Relaxed structures: InGaSb2

In InGaSb2, every Sb atom was replaced by P, As or Bi. Each began in the structure of InGaSb2, and the atoms and the lattice relaxed within its symmetry.

InGaP2 (P3m1), relaxed in PBE (VASP):
{"group": "P3m1", "cell": {"a": 4.042, "c": 6.675}, "sites": [["Ga", "1a", 0, 0, 0.5033], ["In", "1c", "2/3", "1/3", 0.0047], ["P", "1a", 0, 0, 0.8609], ["P", "1c", "2/3", "1/3", 0.3911]]}

InGaBi2 (P3m1), held on the lattice of InGaSb2, relaxed in PBE (VASP):
{"group": "P3m1", "cell": {"a": 4.532, "c": 7.477}, "sites": [["Bi", "1a", 0, 0, 0.8624], ["Bi", "1c", "2/3", "1/3", 0.3906], ["Ga", "1a", 0, 0, 0.4999], ["In", "1c", "2/3", "1/3", 0.0071]]}
